Relaxed structures: GeSi2C3

In GeSi2C3, every Ge atom was replaced by Ti, Sn or Hf. Each began in the structure of GeSi2C3, and the atoms and the lattice relaxed within its symmetry.

GeSi2C3 (P3m1), unstable to distortion according to a learned potential, relaxed in r2SCAN+rVV10:
{"group": "P3m1", "cell": {"a": 2.805, "c": 10.233}, "sites": [["C", "1a", 0, 0, 0.9818], ["C", "1b", "1/3", "2/3", 0.0278], ["C", "1c", "2/3", "1/3", 0.2829], ["Ge", "1a", 0, 0, 0.7781], ["Si", "1b", "1/3", "2/3", 0.2139], ["Si", "1c", "2/3", "1/3", 0.4654]]}

GeSi2C3 (P3m1), unstable to distortion according to a learned potential, relaxed in rVV10:
{"group": "P3m1", "cell": {"a": 2.843, "c": 10.449}, "sites": [["C", "1a", 0, 0, 0.9844], ["C", "1b", "1/3", "2/3", 0.0293], ["C", "1c", "2/3", "1/3", 0.2806], ["Ge", "1a", 0, 0, 0.781], ["Si", "1b", "1/3", "2/3", 0.2133], ["Si", "1c", "2/3", "1/3", 0.4614]]}

TiSi2C3 (P3m1), unstable to distortion according to a learned potential, relaxed in r2SCAN+rVV10:
{"group": "P3m1", "cell": {"a": 2.856, "c": 9.025}, "sites": [["C", "1a", 0, 0, 0.9668], ["C", "1b", "1/3", "2/3", 0.0157], ["C", "1c", "2/3", "1/3", 0.3021], ["Si", "1b", "1/3", "2/3", 0.2253], ["Si", "1c", "2/3", "1/3", 0.508], ["Ti", "1a", 0, 0, 0.7321]]}

TiSi2C3 (P3m1), unstable to distortion according to a learned potential, relaxed in rVV10:
{"group": "P3m1", "cell": {"a": 2.88, "c": 9.111}, "sites": [["C", "1a", 0, 0, 0.967], ["C", "1b", "1/3", "2/3", 0.0161], ["C", "1c", "2/3", "1/3", 0.3021], ["Si", "1b", "1/3", "2/3", 0.2256], ["Si", "1c", "2/3", "1/3", 0.5079], ["Ti", "1a", 0, 0, 0.7313]]}

SnSi2C3 (P3m1), unstable to distortion according to a learned potential, relaxed in r2SCAN+rVV10:
{"group": "P3m1", "cell": {"a": 2.879, "c": 10.525}, "sites": [["C", "1a", 0, 0, 0.9914], ["C", "1b", "1/3", "2/3", 0.0347], ["C", "1c", "2/3", "1/3", 0.2794], ["Si", "1b", "1/3", "2/3", 0.2156], ["Si", "1c", "2/3", "1/3", 0.4581], ["Sn", "1a", 0, 0, 0.7708]]}

SnSi2C3 (P3m1), unstable to distortion according to a learned potential, relaxed in rVV10:
{"group": "P3m1", "cell": {"a": 2.917, "c": 10.72}, "sites": [["C", "1a", 0, 0, 0.9933], ["C", "1b", "1/3", "2/3", 0.036], ["C", "1c", "2/3", "1/3", 0.2777], ["Si", "1b", "1/3", "2/3", 0.2152], ["Si", "1c", "2/3", "1/3", 0.4552], ["Sn", "1a", 0, 0, 0.7726]]}

HfSi2C3 (P3m1), unstable to distortion according to a learned potential, relaxed in r2SCAN+rVV10:
{"group": "P3m1", "cell": {"a": 2.912, "c": 9.289}, "sites": [["C", "1a", 0, 0, 0.9734], ["C", "1b", "1/3", "2/3", 0.023], ["C", "1c", "2/3", "1/3", 0.2981], ["Hf", "1a", 0, 0, 0.7317], ["Si", "1b", "1/3", "2/3", 0.2255], ["Si", "1c", "2/3", "1/3", 0.4983]]}

HfSi2C3 (P3m1), unstable to distortion according to a learned potential, relaxed in rVV10:
{"group": "P3m1", "cell": {"a": 2.944, "c": 9.391}, "sites": [["C", "1a", 0, 0, 0.9736], ["C", "1b", "1/3", "2/3", 0.0239], ["C", "1c", "2/3", "1/3", 0.298], ["Hf", "1a", 0, 0, 0.7309], ["Si", "1b", "1/3", "2/3", 0.2258], ["Si", "1c", "2/3", "1/3", 0.4978]]}
